Computed properties of Te3SeO8 (Pm)

This crystal was derived from SeO2 (Pmc21) by replacing 75% of the Se by Te in an ordered pattern.

The geometry is from r2SCAN+D3(BJ) (our DFT code, 500 eV cutoff) under symmetry constraints. Values from the hybrid HSE06+D3(BJ) (our DFT code) and rVV10 (our DFT code) follow a separate relaxation.

Computing times, on virtual CPUs of a shared AMD EPYC server
Method | k-points | One run
r2SCAN+D3(BJ) (our DFT code) | 5×5×3 | 80 s on 1 CPU
rVV10 (our DFT code) | 5×5×3 | 52 s on 1 CPU
SCAN+rVV10 (VASP) | 5×5×3 | not given
DD-r2SCANH (our DFT code) | 3×3×2 | 82 s on 1 CPU
HSE06+D3(BJ) (our DFT code) | 4×4×2 | 88 s on 1 CPU
One run is the wall time to compute the 12-atom cell from scratch, at fixed geometry with those k-points, plus any analysis of its bands, orbitals and charges, which differs between methods. One run of DD-r2SCANH (our DFT code) leaves out the run for its permittivity. Semilocal runs correct the energies, forces and stresses of HSE06+D3(BJ) (our DFT code) for a coarse k-mesh, and a single run's time leaves them out.

A machine-learned potential finds that this structure, once disturbed, distorts and gains at least 21 meV per atom. Spin-orbit coupling is left out of the properties listed below, though the crystal holds Te. HSE06+D3(BJ) (our DFT code): In tests on layered crystals, this functional made a layer's own lattice about 1% too small, and put the layers about 3% too close. The HSE06+D3(BJ) k-mesh is coarse, which can put its gap about 0.05 eV off.

{"space_group": "Pm (No. 6)", "abc_angstrom": [4.369, 5.261, 7.867], "angles": [90, 90.75, 90], "sites": [["O", "1a", 0.7723, 0, 0.7087], ["O", "1a", 0.2409, 0, 0.2255], ["O", "1b", 0.6552, 0.5, 0.4136], ["O", "1b", 0.3262, 0.5, 0.9133], ["O", "2c", 0.8185, 0.2467, 0.0231], ["O", "2c", 0.1714, 0.2451, 0.5377], ["Se", "1a", 0.8964, 0, 0.5104], ["Te", "1a", 0.1466, 0, 0.998], ["Te", "1b", 0.7327, 0.5, 0.8516], ["Te", "1b", 0.2497, 0.5, 0.3581]]}

Method | Band gap (eV) | Formation energy (eV/atom) | Volume per atom (Å³) | Harmonic-mean electron mass (m_e)
r2SCAN+D3(BJ) | 3.78 | −0.971 | 15.07 | 0.934
HSE06+D3(BJ) | 4.70 | −0.869 | 14.74 | n/a
rVV10 | 3.10 | −0.998 | 15.56 | 0.946

In r2SCAN+D3(BJ) the gap is indirect; the valence edge is mainly O p; the conduction edge is mainly Te p and O p.

At 0 K, r2SCAN+D3(BJ) finds it unstable, with imaginary vibration at the zone centre (down to 43i cm⁻¹).